Relaxed structures from a DFT study of Ga on Ti's site in BaTiO3 (R3m)

They can include metastable forms and reference structures, such as a clean host or a free molecule. Learned potentials proposed many of the starting structures, and made any amorphous part.

A periodic cell (Ba12GaO36Ti11, charge -1), relaxed in r2SCAN:
60
Lattice="-5.6797 6.5584 -4.6628 2.8399 8.198 4.6628 5.6797 6.5584 -4.6628" pbc="T T T"
Ba 0.001 13.118 -9.279
Ba -0.002 9.864 -6.978
O 1.457 12.278 -6.955
O -2.839 9.802 -6.906
O 2.843 9.801 -6.903
O 1.456 17.241 -6.91
Ga 0.002 13.12 -5.812
Ba -2.837 11.472 -4.663
Ba 2.844 11.473 -4.651
O -2.829 6.54 -4.586
Ba 0.003 6.547 -4.641
O 2.834 6.542 -4.585
O -1.394 9.026 -4.564
O 1.398 9.028 -4.564
O 4.276 9.04 -4.586
O 0.005 11.442 -4.567
O -1.438 13.95 -4.576
O 1.44 13.955 -4.577
O 4.232 13.963 -4.563
O 2.84 16.381 -4.566
O 1.4 18.863 -4.594
Ti 0.002 9.829 -3.559
Ti 2.833 14.759 -3.569
Ti 5.678 9.779 -3.533
Ba -0.002 3.291 -2.324
O 4.229 5.719 -2.292
Ba -2.855 8.187 -2.319
Ba 2.854 8.195 -2.318
O 5.676 8.244 -2.294
Ba 0.003 13.109 -2.311
Ba 5.673 13.108 -2.318
O -1.39 5.757 -2.235
O 1.392 5.759 -2.236
O 0.002 8.177 -2.229
O -1.442 10.67 -2.242
O 1.445 10.676 -2.23
O 4.229 10.688 -2.236
O -2.829 13.1 -2.236
O 2.834 13.109 -2.239
O -1.395 15.585 -2.237
O 1.401 15.594 -2.245
O 4.279 15.594 -2.242
Ti 0 6.529 -1.22
Ti -2.839 11.479 -1.237
Ti 2.839 11.501 -1.21
Ti -0.003 16.39 -1.238
Ti 5.684 16.388 -1.24
Ba 0.008 9.845 0.006
Ba 5.679 9.848 -0.004
O 1.404 2.482 0.071
O 0.001 4.913 0.089
O 1.45 7.396 0.104
O 2.845 9.81 0.104
O -1.393 12.302 0.076
O 1.404 12.311 0.094
O 4.28 12.311 0.097
Ti 2.847 8.19 1.095
Ti -0.052 13.144 1.131
Ti 5.734 13.146 1.127
O 1.402 9.024 2.428

A periodic cell (Ba12GaO36Ti11, charge +1), relaxed in r2SCAN:
60
Lattice="-5.6797 6.5584 -4.6628 2.8399 8.198 4.6628 5.6797 6.5584 -4.6628" pbc="T T T"
Ba -0.038 9.857 -6.976
O 1.479 12.252 -6.955
O -2.85 9.801 -6.924
O 2.861 9.804 -6.893
O 1.461 17.238 -6.911
Ga 0.145 13.201 -6.072
Ti 2.695 8.292 -5.789
O 1.529 14.014 -4.651
O -2.804 6.547 -4.56
Ba -0.008 6.545 -4.634
O 2.805 6.538 -4.598
O 4.27 9.025 -4.588
O -1.345 9.106 -4.577
O 1.41 9.092 -4.616
Ba 2.824 11.503 -4.614
O -0.375 12.087 -4.579
O -1.152 13.466 -4.597
O 4.286 13.979 -4.575
Ba 0.006 16.401 -4.645
O 2.873 16.418 -4.561
Ti 2.845 14.781 -3.597
Ti 2.919 4.997 -3.504
Ti 5.634 9.761 -3.537
Ti -0.055 9.695 -3.266
O 4.255 5.737 -2.413
O 1.398 5.747 -2.25
Ba -2.833 8.201 -2.339
O 0.012 8.198 -2.255
Ba 2.839 8.188 -2.271
O 5.668 8.263 -2.312
O 1.373 10.662 -2.335
O 4.227 10.664 -2.275
O 2.839 13.09 -2.254
Ba 5.645 13.112 -2.287
O -1.368 15.547 -2.261
O -1.374 5.759 -2.226
O -1.413 10.633 -2.242
O -2.81 13.085 -2.236
Ba 0.042 13.13 -2.207
O 1.414 15.6 -2.248
O 4.294 15.614 -2.227
Ti -2.893 11.484 -1.202
Ti 2.909 11.547 -1.179
Ti 0.009 16.399 -1.248
Ti -0.016 6.419 -1.135
Ba 2.768 4.851 0.024
O 4.221 12.253 0.03
O 7.072 12.284 0.04
Ba -2.833 14.755 -0.005
O 1.376 2.47 0.063
O -0.033 4.927 0.058
O 1.491 7.342 0.103
O 2.927 9.659 0.078
Ba 0.004 9.859 0.069
O -1.378 12.314 0.091
O 1.426 12.264 0.084
Ti -0.03 13.126 1.12
Ti 2.673 8.227 1.286
Ba 2.839 11.469 2.325
O 1.445 8.989 2.386

A periodic cell (Ba26GaO78Ti25, charge -1), relaxed in r2SCAN:
130
Lattice="-2.8399 11.4772 -4.6628 -8.5196 -1.6396 -9.3255 -5.6797 6.5584 9.3255" pbc="T T T"
Ba -11.357 9.836 -13.955
O -9.92 4.107 -11.564
O -9.91 9 -11.618
Ga -11.36 9.837 -10.517
Ba -8.528 8.199 -9.337
O -8.52 3.256 -9.231
O -9.965 5.752 -9.229
O -11.36 8.173 -9.241
O -12.803 10.67 -9.243
O -9.917 10.671 -9.244
O -7.122 10.672 -9.23
O -14.2 13.092 -9.231
Ti -8.52 1.577 -8.215
Ti -11.356 6.568 -8.247
Ti -8.529 11.473 -8.248
O -8.519 0.033 -6.955
Ba -8.52 4.913 -7.001
Ba -11.355 9.838 -6.996
Ba -5.682 9.837 -6.984
O -9.972 2.484 -6.9
O -7.065 2.486 -6.9
O -11.364 4.899 -6.897
O -5.676 4.899 -6.898
O -12.802 7.395 -6.9
O -9.913 7.395 -6.898
O -7.12 7.39 -6.903
O -8.521 9.814 -6.906
O -12.758 12.307 -6.904
O -9.966 12.309 -6.897
Ti -11.358 3.279 -5.914
Ti -5.678 3.279 -5.913
Ti -8.5 8.206 -5.903
Ti -11.377 13.123 -5.9
Ba -8.517 1.628 -4.671
Ba -11.354 6.559 -4.665
Ba -5.681 6.569 -4.661
Ba -14.197 11.488 -4.657
Ba -8.514 11.469 -4.664
O -5.68 1.616 -4.569
O -9.915 4.11 -4.568
O -7.121 4.111 -4.568
O -4.236 4.116 -4.566
O -8.518 6.527 -4.57
O -12.758 9.03 -4.57
O -9.966 9.03 -4.57
O -7.081 9.028 -4.572
O -4.28 9.021 -4.589
O -11.359 11.446 -4.57
O -5.687 11.458 -4.589
O -15.598 13.939 -4.588
O -12.797 13.944 -4.57
O -9.911 13.948 -4.566
Ti -8.518 4.915 -3.58
Ti -2.839 4.919 -3.578
Ti -11.361 9.832 -3.578
Ti -5.627 9.865 -3.554
Ti -14.251 14.779 -3.546
Ba -11.356 3.275 -2.319
Ba -5.681 3.273 -2.329
Ba -14.198 8.197 -2.321
Ba -8.513 8.198 -2.34
Ba -2.836 8.219 -2.326
O -4.29 10.639 -2.293
Ba -11.372 13.118 -2.338
Ba -5.66 13.102 -2.329
O -4.241 0.835 -2.244
O -8.52 3.252 -2.238
O -2.844 3.254 -2.242
O -7.077 5.742 -2.234
O -4.283 5.747 -2.234
O -12.755 5.751 -2.24
O -9.958 5.752 -2.243
O -11.353 8.17 -2.245
O -5.686 8.155 -2.237
O -12.801 10.659 -2.24
O -9.924 10.671 -2.236
O -7.141 10.672 -2.238
O -14.194 13.069 -2.233
O -8.524 13.092 -2.236
O -12.739 15.593 -2.237
Ti -2.838 1.634 -1.251
Ti -8.524 11.475 -1.252
Ti -11.362 6.551 -1.25
Ti -5.678 6.553 -1.25
Ti -14.201 11.452 -1.237
Ba -8.527 4.908 0.003
Ba -2.829 4.915 0.003
Ba -11.371 9.831 0
Ba -5.672 9.84 -0.012
Ba -8.518 14.754 0.001
O -4.282 2.472 0.097
O -1.406 2.474 0.074
O -11.35 4.897 0.075
O -5.679 4.89 0.099
O -12.792 7.392 0.074
O -9.914 7.391 0.096
O -7.123 7.39 0.097
O -4.237 7.392 0.097
O -8.521 9.811 0.095
O -12.753 12.312 0.095
O -9.964 12.309 0.095
O -7.077 12.309 0.093
O -11.359 14.733 0.094
Ti -5.676 3.274 1.085
Ti -8.521 8.195 1.08
Ti -11.358 13.116 1.081
Ti -5.673 13.112 1.075
Ba -11.379 6.545 2.335
Ba -5.677 6.559 2.333
Ba -8.519 11.48 2.332
O -7.116 4.114 2.43
O -4.237 4.113 2.429
O -8.516 6.536 2.428
O -9.958 9.034 2.427
O -7.074 9.034 2.429
O -5.678 11.453 2.425
O -9.914 13.949 2.419
O -7.122 13.945 2.419
O -8.518 16.371 2.423
Ti -8.518 4.918 3.414
Ti -5.678 9.839 3.413
Ti -8.516 14.758 3.412
Ba -8.521 8.199 4.665
O -7.074 5.754 4.761
O -4.283 5.753 4.762
O -5.679 8.174 4.758
O -7.121 10.673 4.757
O -8.521 13.091 4.759
Ti -5.678 6.557 5.748
O -7.122 7.391 7.085

A periodic cell (Ba26GaO78Ti25, charge +1), relaxed in r2SCAN:
130
Lattice="-2.8399 11.4772 -4.6628 -8.5196 -1.6396 -9.3255 -5.6797 6.5584 9.3255" pbc="T T T"
O -9.904 8.97 -11.608
O -9.937 4.131 -11.519
Ga -11.267 9.914 -10.758
Ba -8.55 8.215 -9.284
O -9.842 10.736 -9.273
O -8.559 3.3 -9.195
O -10.04 5.88 -9.199
O -11.76 8.832 -9.222
O -12.54 10.193 -9.236
O -7.098 10.687 -9.211
O -14.14 13.035 -9.242
Ti -8.539 1.621 -8.222
Ti -8.529 11.488 -8.241
Ti -11.384 6.371 -7.96
O -8.55 0.084 -6.953
Ba -8.524 4.918 -6.952
Ba -5.712 9.862 -6.971
O -9.993 2.496 -6.862
O -7.087 2.494 -6.876
O -11.382 4.914 -6.883
O -5.7 4.906 -6.87
O -12.82 7.406 -6.854
O -10.005 7.42 -6.919
O -7.153 7.388 -6.889
O -8.537 9.818 -6.893
Ba -11.333 9.862 -6.857
O -12.775 12.272 -6.921
O -9.984 12.321 -6.875
Ti -5.71 3.269 -5.877
Ti -11.388 13.128 -5.874
Ti -11.362 3.115 -5.773
Ti -8.476 8.248 -5.848
Ba -8.505 1.611 -4.622
O -8.558 6.509 -4.554
Ba -11.365 6.562 -4.597
Ba -5.721 6.559 -4.621
O -7.148 8.994 -4.602
O -4.294 8.994 -4.609
O -5.727 11.434 -4.583
Ba -14.219 11.484 -4.575
Ba -8.538 11.492 -4.641
O -15.613 13.932 -4.574
O -12.816 13.934 -4.567
O -5.67 1.656 -4.546
O -9.944 4.094 -4.534
O -7.15 4.098 -4.54
O -4.244 4.14 -4.535
O -12.773 9.042 -4.528
O -9.985 9.036 -4.531
O -11.377 11.456 -4.526
O -9.93 13.957 -4.542
Ti -8.549 4.91 -3.557
Ti -2.867 4.93 -3.542
Ti -11.381 9.836 -3.536
Ti -5.678 9.928 -3.473
Ti -14.253 14.762 -3.548
O -4.293 10.643 -2.406
Ba -11.38 3.287 -2.274
Ba -5.701 3.286 -2.3
Ba -14.22 8.213 -2.298
Ba -8.531 8.196 -2.315
Ba -2.871 8.2 -2.259
Ba -11.389 13.128 -2.307
Ba -5.698 13.097 -2.297
O -4.246 0.86 -2.212
O -8.548 3.245 -2.21
O -2.859 3.275 -2.215
O -7.087 5.749 -2.203
O -12.765 5.763 -2.221
O -9.978 5.755 -2.215
O -4.292 5.762 -2.197
O -11.367 8.18 -2.212
O -5.706 8.162 -2.224
O -12.822 10.676 -2.195
O -9.926 10.679 -2.201
O -7.132 10.658 -2.244
O -14.206 13.088 -2.209
O -8.527 13.083 -2.193
O -12.755 15.596 -2.219
Ti -2.861 1.659 -1.236
Ti -11.372 6.562 -1.224
Ti -5.703 6.566 -1.218
Ti -14.217 11.476 -1.205
Ti -8.566 11.482 -1.211
Ba -0.015 0.027 -0.017
Ba -8.542 4.912 0.027
Ba -2.859 4.912 0.04
Ba -11.386 9.844 0.034
Ba -5.778 9.79 0.043
Ba -8.568 14.753 0.049
O -4.291 2.474 0.142
O -1.425 2.495 0.1
O -11.372 4.894 0.098
O -5.683 4.898 0.142
O -12.82 7.421 0.093
O -9.939 7.393 0.117
O -7.152 7.382 0.125
O -4.248 7.474 0.149
O -8.547 9.813 0.122
O -12.776 12.321 0.127
O -9.966 12.313 0.122
O -7.024 12.3 0.13
O -11.387 14.735 0.124
Ti -5.704 3.283 1.117
Ti -8.56 8.186 1.108
Ti -11.394 13.114 1.116
Ti -5.864 13.119 1.361
Ba -11.357 6.57 2.34
O -8.532 6.542 2.448
Ba -5.721 6.534 2.375
O -9.978 9.034 2.45
Ba -8.584 11.457 2.386
O -7.098 13.913 2.408
O -7.13 4.109 2.462
O -4.241 4.105 2.488
O -7.082 9.049 2.464
O -5.691 11.485 2.451
O -9.92 13.946 2.452
O -8.529 16.357 2.456
Ti -8.556 4.919 3.443
Ti -5.707 9.815 3.475
Ti -8.669 14.821 3.55
Ba -8.536 8.207 4.693
O -4.285 5.735 4.797
O -7.071 5.761 4.786
O -5.685 8.185 4.772
O -7.131 10.684 4.784
O -8.528 13.114 4.791
Ti -5.691 6.557 5.765
O -7.133 7.402 7.108

A periodic cell (Ba12GaO36Ti11, charge +1), relaxed in HSE06:
60
Lattice="-5.6797 6.5584 -4.6628 2.8399 8.198 4.6628 5.6797 6.5584 -4.6628" pbc="T T T"
Ba -0.045 9.855 -6.982
O -2.85 9.777 -6.905
O 2.859 9.791 -6.865
O 1.478 12.251 -6.948
O 1.486 17.249 -6.896
Ga 0.091 13.177 -6.134
Ti 2.679 8.306 -5.813
O 2.796 6.516 -4.589
O 4.285 9.027 -4.574
O 1.423 9.09 -4.585
Ba 2.819 11.516 -4.625
O -0.396 12.134 -4.577
O -1.142 13.454 -4.593
O 1.56 14.039 -4.63
O 4.285 14.002 -4.55
O -2.804 6.534 -4.546
O -1.315 9.122 -4.531
O 2.881 16.427 -4.547
Ti 5.641 9.744 -3.586
Ti 2.85 14.795 -3.638
Ti -0.035 9.656 -3.261
O 4.235 5.721 -2.442
Ba -2.848 8.187 -2.346
Ba 2.846 8.184 -2.258
O 5.667 8.276 -2.316
O 1.38 10.665 -2.311
O 4.206 10.678 -2.254
Ba 5.642 13.109 -2.307
O -1.364 5.771 -2.196
O 1.372 5.759 -2.226
O 0.016 8.201 -2.246
O -1.406 10.63 -2.225
O -2.806 13.08 -2.212
Ba 0.05 13.13 -2.233
O 2.843 13.076 -2.236
O -1.357 15.547 -2.237
O 1.409 15.61 -2.221
O 4.303 15.63 -2.194
Ti -2.872 11.472 -1.258
Ti 0.01 16.388 -1.297
Ti -0.013 6.39 -1.152
Ti 2.917 11.555 -1.222
Ba 2.788 4.858 0.001
Ba 5.681 9.838 -0.003
O 4.215 12.251 0.032
O 7.053 12.287 0.039
Ba -2.83 14.746 -0.022
Ba 2.826 14.724 0.017
O 1.361 2.482 0.078
O -0.034 4.927 0.069
O 1.5 7.346 0.136
O 2.931 9.629 0.108
Ba 0 9.875 0.064
O -1.366 12.326 0.106
O 1.399 12.277 0.109
Ti -0.04 13.132 1.083
Ti 5.771 13.188 1.098
Ti 2.637 8.235 1.281
Ba 2.846 11.473 2.292
O 1.443 8.99 2.395

A periodic cell (Ba12GaO36Ti11, charge -1), relaxed in HSE06:
60
Lattice="-5.6797 6.5584 -4.6628 2.8399 8.198 4.6628 5.6797 6.5584 -4.6628" pbc="T T T"
Ba 0.001 13.121 -9.293
Ba 0.001 9.867 -6.993
O -2.84 9.787 -6.884
O 2.843 9.787 -6.88
O 1.456 12.281 -6.944
O 1.467 17.25 -6.886
Ga 0.001 13.12 -5.884
Ba 2.838 11.476 -4.673
O -2.833 6.528 -4.562
O 2.838 6.529 -4.56
O 4.287 9.044 -4.562
O 0.004 11.434 -4.555
O -1.445 13.954 -4.564
O 1.448 13.96 -4.566
O -1.382 9.035 -4.543
O 1.388 9.038 -4.54
O 4.215 13.967 -4.54
O 2.836 16.366 -4.549
Ti 0.003 9.829 -3.599
Ti 5.678 9.78 -3.578
Ti 2.828 14.76 -3.61
O 4.229 5.719 -2.281
Ba -2.859 8.185 -2.337
Ba 2.862 8.193 -2.332
O 5.678 8.248 -2.284
Ba 0.006 13.11 -2.336
Ba 5.677 13.104 -2.337
O -1.376 5.761 -2.212
O 1.378 5.763 -2.215
O 0.001 8.164 -2.202
O -1.448 10.681 -2.22
O 1.453 10.688 -2.205
O 4.215 10.701 -2.21
O -2.825 13.086 -2.217
O 2.83 13.097 -2.216
O -1.381 15.587 -2.217
O 1.389 15.594 -2.222
O 4.291 15.595 -2.217
Ti 0 6.531 -1.258
Ti -2.837 11.48 -1.282
Ti -0.001 16.387 -1.282
Ti 5.682 16.386 -1.281
Ti 2.836 11.503 -1.249
Ba 2.845 4.915 -0.025
Ba 0.008 9.846 -0.012
Ba 5.676 9.844 -0.03
Ba 2.843 14.745 0.007
O 1.392 2.486 0.095
O -0.001 4.903 0.113
O 1.466 7.4 0.126
O 2.847 9.792 0.124
O -1.385 12.312 0.1
O 1.39 12.318 0.12
O 4.292 12.319 0.12
O 7.073 12.314 0.093
Ti 2.851 8.187 1.058
Ti -0.053 13.144 1.09
Ti 5.735 13.144 1.084
Ba 2.841 11.485 2.32
O 1.388 9.032 2.449

A periodic cell (Ba12GaO36Ti11, net moment 1 μB), relaxed in HSE06:
60
Lattice="-5.6797 6.5584 -4.6628 2.8399 8.198 4.6628 5.6797 6.5584 -4.6628" pbc="T T T"
O 2.848 9.764 -6.883
O -2.808 9.863 -6.883
O -1.386 12.315 -6.886
O 1.487 12.277 -6.944
O 1.46 17.235 -6.874
Ga 0.127 13.154 -5.777
Ba -5.664 6.559 -4.656
Ba 2.859 11.47 -4.68
O -2.828 6.543 -4.583
O -1.39 9.048 -4.551
O 4.279 9.035 -4.566
O -0.018 11.457 -4.608
O 1.454 13.958 -4.557
O 1.38 18.857 -4.557
O 2.872 6.51 -4.491
O 1.374 9.045 -4.549
O -1.449 13.965 -4.533
O 4.224 13.967 -4.543
O 2.855 16.357 -4.542
Ti -0.006 9.837 -3.617
Ti 5.665 9.779 -3.585
Ti 2.868 14.762 -3.599
Ba 5.679 13.099 -2.356
Ba -2.847 8.193 -2.345
Ba 2.829 8.225 -2.326
O 5.645 8.176 -2.276
Ba -0.006 13.12 -2.322
Ba 2.88 18.031 -2.346
O -1.364 5.762 -2.224
O 1.388 5.757 -2.216
O -0.001 8.169 -2.225
O -1.455 10.686 -2.231
O 1.434 10.692 -2.237
O 4.201 10.689 -2.214
O -2.838 13.083 -2.21
O 2.826 13.093 -2.224
O -1.375 15.631 -2.216
O 1.382 15.626 -2.227
O 4.29 15.575 -2.204
Ti 0.004 6.538 -1.277
Ti -2.84 11.477 -1.276
Ti 2.8 11.496 -1.275
Ti 0.009 16.4 -1.28
Ti 5.699 16.386 -1.277
Ba 2.804 4.919 0.028
Ba 5.67 9.818 -0.038
Ba 0.01 9.852 -0.018
Ba 2.828 14.756 -0.005
O 1.381 2.495 0.102
O -0.009 4.886 0.116
O 1.462 7.396 0.114
O 2.828 9.797 0.118
O -1.385 12.319 0.099
O 1.396 12.32 0.105
O 4.28 12.307 0.097
Ti 2.843 8.194 1.049
Ti 5.644 13.054 1.033
Ti -0.054 13.162 1.085
Ba 2.818 11.48 2.323
O 1.39 9.019 2.46

A periodic cell (Ba12GaO36Ti11, charge +1), relaxed in DD-RSH-CAM:
60
Lattice="-5.6797 6.5584 -4.6628 2.8399 8.198 4.6628 5.6797 6.5584 -4.6628" pbc="T T T"
Ba -0.04 9.847 -6.989
O 1.478 12.255 -6.964
O -2.846 9.767 -6.902
O 2.85 9.785 -6.861
O 1.498 17.249 -6.895
Ga 0.082 13.171 -6.161
Ti 2.679 8.307 -5.806
O -2.803 6.53 -4.55
Ba -0.013 6.533 -4.644
O 2.794 6.507 -4.587
O 4.287 9.03 -4.575
O 1.425 9.082 -4.572
Ba 2.808 11.519 -4.635
O -0.386 12.154 -4.606
O -1.126 13.458 -4.624
O 1.581 14.059 -4.611
O -1.3 9.129 -4.519
O 4.287 14.003 -4.539
O 2.887 16.432 -4.546
Ti 5.64 9.74 -3.597
Ti 2.865 14.806 -3.635
Ti -0.029 9.644 -3.25
O 4.233 5.719 -2.45
Ba -2.848 8.182 -2.347
Ba 2.843 8.188 -2.261
O 5.668 8.275 -2.327
O 1.38 10.665 -2.299
O 4.199 10.682 -2.251
Ba 5.642 13.105 -2.305
O -1.36 5.77 -2.189
O 1.363 5.758 -2.213
O 0.019 8.199 -2.23
O -1.406 10.636 -2.218
O -2.806 13.076 -2.217
Ba 0.046 13.129 -2.247
O 2.842 13.072 -2.23
O -1.359 15.543 -2.235
O 1.401 15.615 -2.22
O 4.306 15.64 -2.184
Ti -2.872 11.47 -1.255
Ti -0.003 16.379 -1.304
Ti 2.917 11.558 -1.227
Ti -0.014 6.389 -1.149
Ba 2.793 4.854 -0.001
Ba 5.678 9.837 -0.012
O 4.212 12.253 0.034
O 7.042 12.29 0.044
Ba -2.828 14.742 -0.037
O 1.357 2.486 0.078
O -0.039 4.922 0.07
O 1.501 7.34 0.149
O 2.929 9.616 0.124
Ba -0.001 9.878 0.07
O -1.361 12.329 0.103
O 1.397 12.285 0.113
Ti -0.042 13.136 1.074
Ti 5.772 13.189 1.09
Ti 2.624 8.235 1.291
Ba 2.846 11.468 2.292
O 1.433 8.989 2.399

A periodic cell (Ba12GaO36Ti11, charge -1), relaxed in DD-RSH-CAM:
60
Lattice="-5.6797 6.5584 -4.6628 2.8399 8.198 4.6628 5.6797 6.5584 -4.6628" pbc="T T T"
Ba 0.001 13.121 -9.301
Ba 0.001 9.865 -6.997
O -2.839 9.781 -6.882
O 2.842 9.782 -6.878
O -1.449 12.278 -6.946
O 1.454 12.281 -6.946
O 1.472 17.253 -6.883
Ga 0.001 13.121 -5.888
Ba 2.837 11.477 -4.676
O -2.833 6.522 -4.561
O 2.838 6.523 -4.559
O 4.293 9.047 -4.559
O 0.003 11.423 -4.55
O 1.457 13.965 -4.561
O -1.377 9.037 -4.541
O 1.382 9.04 -4.537
O 4.211 13.969 -4.537
O 2.838 16.361 -4.547
Ti 0.002 9.828 -3.599
Ti 5.679 9.783 -3.583
Ti 2.831 14.762 -3.611
Ba -2.859 8.187 -2.339
Ba 2.86 8.194 -2.336
O 5.677 8.245 -2.287
Ba 0.005 13.11 -2.342
Ba 5.677 13.105 -2.341
O -1.372 5.765 -2.21
O 1.374 5.765 -2.212
O 0.001 8.157 -2.2
O -1.453 10.683 -2.216
O 1.458 10.691 -2.202
O 4.211 10.702 -2.208
O -2.826 13.08 -2.216
O 2.831 13.092 -2.214
O -1.376 15.591 -2.216
O 1.384 15.597 -2.219
O 4.297 15.599 -2.213
Ti 0 6.531 -1.261
Ti -2.837 11.481 -1.283
Ti 2.837 11.503 -1.253
Ti -0.001 16.388 -1.284
Ti 5.683 16.388 -1.282
Ba 2.846 4.915 -0.027
Ba 0.007 9.845 -0.014
Ba 5.678 9.842 -0.033
Ba 2.843 14.746 0.003
O 1.388 2.488 0.097
O -0.001 4.898 0.114
O 1.47 7.402 0.128
O 4.226 7.4 0.104
O 2.846 9.787 0.127
O -1.381 12.315 0.102
O 1.388 12.32 0.121
O 4.295 12.321 0.121
O 7.068 12.317 0.095
Ti 2.849 8.188 1.056
Ti -0.051 13.143 1.084
Ti 5.733 13.144 1.08
Ba 2.84 11.485 2.317
O 1.382 9.035 2.452

A periodic cell (Ba12GaO36Ti11, net moment 1 μB), relaxed in DD-RSH-CAM:
60
Lattice="-5.6797 6.5584 -4.6628 2.8399 8.198 4.6628 5.6797 6.5584 -4.6628" pbc="T T T"
O 2.846 9.755 -6.879
O -2.817 9.856 -6.885
O -1.377 12.314 -6.876
O 1.49 12.278 -6.945
O -0.023 14.745 -6.94
O 1.471 17.242 -6.873
Ga 0.149 13.168 -5.781
Ba -5.665 6.559 -4.661
Ba 2.865 11.469 -4.685
O -2.83 6.538 -4.581
O 4.283 9.031 -4.564
O -1.387 9.057 -4.552
O -0.012 11.454 -4.604
O 1.46 13.961 -4.556
O 2.867 6.496 -4.483
O 1.37 9.048 -4.546
O -1.452 13.97 -4.529
O 4.22 13.969 -4.539
O 2.857 16.351 -4.54
Ti -0.005 9.846 -3.623
Ti 5.666 9.774 -3.584
Ti 2.87 14.762 -3.6
Ba -2.84 8.192 -2.351
Ba 5.678 13.098 -2.362
Ba 2.88 18.027 -2.351
Ba 2.829 8.228 -2.326
Ba -0.007 13.122 -2.325
O -1.359 5.764 -2.222
O 1.385 5.754 -2.212
O 0.002 8.161 -2.222
O -1.459 10.691 -2.228
O 1.437 10.693 -2.235
O 4.194 10.691 -2.213
O -2.838 13.079 -2.206
O 2.825 13.088 -2.224
O -1.374 15.632 -2.211
O 1.375 15.629 -2.226
O 4.292 15.579 -2.202
Ti 0.005 6.536 -1.281
Ti -2.839 11.48 -1.276
Ti 2.799 11.497 -1.28
Ti 0.006 16.404 -1.286
Ti 5.698 16.386 -1.279
Ba 2.802 4.92 0.028
Ba 5.668 9.815 -0.044
Ba 0.011 9.852 -0.022
Ba 2.824 14.759 -0.007
O 1.377 2.496 0.103
O -0.008 4.879 0.119
O 1.467 7.394 0.116
O 2.824 9.791 0.122
O -1.383 12.325 0.104
O 1.389 12.323 0.106
O 4.276 12.303 0.093
O 7.049 12.297 0.11
Ti 2.843 8.194 1.045
Ti 5.63 13.047 1.026
Ti -0.052 13.167 1.079
Ba 2.811 11.481 2.32
O 1.383 9.02 2.463
